Computed properties of CaAlNi4 (F-43m)

CaAlNi4 was modelled from CaMgNi4 (F-43m) by replacing Mg by Al.

Our DFT code relaxed the cell in r2SCAN, with our DFT code's soft PAW datasets, plane waves to 500 eV, Gaussian smearing of 0.1 eV. That geometry also served for PBEsol+SOC (VASP). A copy was also relaxed with the hybrid HSE06 (our DFT code) and PBEsol (our DFT code).

Computing times, on virtual CPUs of a shared AMD EPYC server
Method | k-points | One run
r2SCAN (our DFT code) | 9×9×9 | 36 s on 1 CPU
PBEsol (our DFT code) | 9×9×9 | 22 s on 1 CPU
PBEsol+SOC (VASP) | 9×9×9 | not given
OFR2 (VASP) | 9×9×9 | not given
LAK (VASP) | 9×9×9 | not given
HSE06 (our DFT code) | 7×7×7 | 48 s on 4 CPUs
HSEsol (our DFT code) | 7×7×7 | 53 s on 4 CPUs
RPA@r2SCAN (VASP) | n/a | not given
PBEsol+DMFT (w2dynamics) | 16×16×16 | not given
One run is the wall time to compute the 6-atom cell from scratch, at fixed geometry with those k-points, plus any analysis of its bands, orbitals and charges, which differs between methods. The RPA's time for a cell covers about twenty starts of its program, on the primitive cell and several k-meshes, which count as one run. DMFT's k-points and times are for primitive cells, which can have fewer atoms, and one run covers its bands and all the iterations of its loop.

The properties listed below are for a state with no moment on Ni. HSE06 tends to make a metal's bands too wide and its moments too large, so a GGA is often nearer to measurement. The density of states is a broadened average over interpolated bands, and can be 20% or more from the value at the Fermi level itself.

data_CaAlNi4
_symmetry_space_group_name_H-M 'F-43m'
_symmetry_Int_Tables_number 216
_cell_length_a 6.843
_cell_length_b 6.843
_cell_length_c 6.843
_cell_angle_alpha 90
_cell_angle_beta 90
_cell_angle_gamma 90
loop_
_atom_site_label
_atom_site_fract_x
_atom_site_fract_y
_atom_site_fract_z
Al1 0.25 0.25 0.25
Ca1 0 0 0
Ni1 0.1235 0.1235 0.6235

Formation energy (eV/atom): r2SCAN gives −0.188, HSE06 gives −0.118, PBEsol gives −0.244
Volume per atom (Å³): r2SCAN gives 13.35, HSE06 gives 13.46, PBEsol gives 13.18
Bulk modulus (GPa): HSE06 gives 128, PBEsol gives 140
Density of states at E_F (states/eV per atom): r2SCAN gives 0.68, HSE06 gives 0.46, PBEsol gives 0.75, PBEsol+SOC gives 0.77
Shear modulus (GPa): PBEsol gives 52
Debye temperature from elasticity (K): PBEsol gives 405
Highest phonon at Γ (cm⁻¹): r2SCAN gives 327, PBEsol gives 337

It has no band gap in r2SCAN, and the states at the Fermi level are mainly Ni d. It has none in HSE06 or HSEsol either. Dynamical mean-field theory (PBEsol+DMFT in w2dynamics; U = 8.5 eV and J = 0.93 eV on Ni d) describes the paramagnet at 600 K. Such results depend on U and J. The paramagnet is a Fermi liquid. It has a mass enhancement of 1.6 and no large unscreened d moment.

At 0 K, r2SCAN finds no imaginary vibration at the zone centre. The RPA's numerical error is about 5 meV per atom in a crystal with a clear gap and 15 in one without, or at times three times that, so it doesn't resolve smaller differences. Its formation energies count from magnetic elements whose own energies can be 0.1 to 0.2 eV per atom off. In RPA@r2SCAN (VASP), at the r2SCAN geometry, this crystal's formation energy from the elements is −0.197 eV/atom.